Tetragonal Sc5Zn4Al from first principles

The starting structure is a calculated one from the Alexandria database (agm003645110).

The geometry is from r2SCAN (our DFT code, 500 eV cutoff) under symmetry constraints. Single-point runs followed with the hybrid HSE06 (our DFT code). Values from PBEsol (our DFT code) follow a separate relaxation.

Computing times, on virtual CPUs of a shared AMD EPYC server
Method | k-points | One run
r2SCAN (our DFT code) | 9×9×2 | 38 s on 1 CPU
r2SCAN (VASP) | 9×9×2 | not given
PBEsol (our DFT code) | 9×9×2 | 22 s on 1 CPU
TASK (VASP) | 9×9×2 | not given
r2SCAN+rVV10 (our DFT code) | 9×9×2 | 32 s on 2 CPUs
HSE06 (our DFT code) | 9×9×2 | 46 s on 4 CPUs
One run is the wall time to compute the 10-atom cell from scratch, at fixed geometry with those k-points, plus any analysis of its bands, orbitals and charges, which differs between methods.

HSE06 tends to make a metal's bands too wide and its moments too large, so a GGA is often nearer to measurement. The density of states is a broadened average over interpolated bands, and can be 20% or more from the value at the Fermi level itself.

The crystal is tetragonal (P4/mmm). Its primitive cell in JSON:
{"lattice_angstrom": [[3.3329, 0.0, 0.0], [0.0, 3.3329, 0.0], [0.0, 0.0, 16.7684]], "species": ["Al", "Sc", "Sc", "Sc", "Sc", "Sc", "Zn", "Zn", "Zn", "Zn"], "fractional": [[0.5, 0.5, 0.5], [0.0, 0.0, 0.0], [0.0, 0.0, 0.1984], [0.0, 0.0, 0.8016], [0.0, 0.0, 0.3952], [0.0, 0.0, 0.6048], [0.5, 0.5, 0.0999], [0.5, 0.5, 0.9001], [0.5, 0.5, 0.2971], [0.5, 0.5, 0.7029]]}

Property | Method and value
Formation energy (eV/atom) | r2SCAN gives −0.442, PBEsol gives −0.405
Volume per atom (Å³) | r2SCAN gives 18.63, PBEsol gives 18.15
Bulk modulus (GPa) | PBEsol gives 83
Density of states at E_F (states/eV per atom) | r2SCAN gives 0.70, HSE06 gives 0.51, PBEsol gives 0.84
Shear modulus (GPa) | PBEsol gives 48
Debye temperature from elasticity (K) | PBEsol gives 403

It has no band gap in r2SCAN, and the states at the Fermi level are mainly Sc d. It has none in HSE06 either.

At 0 K, PBEsol finds no imaginary vibration at the zone centre.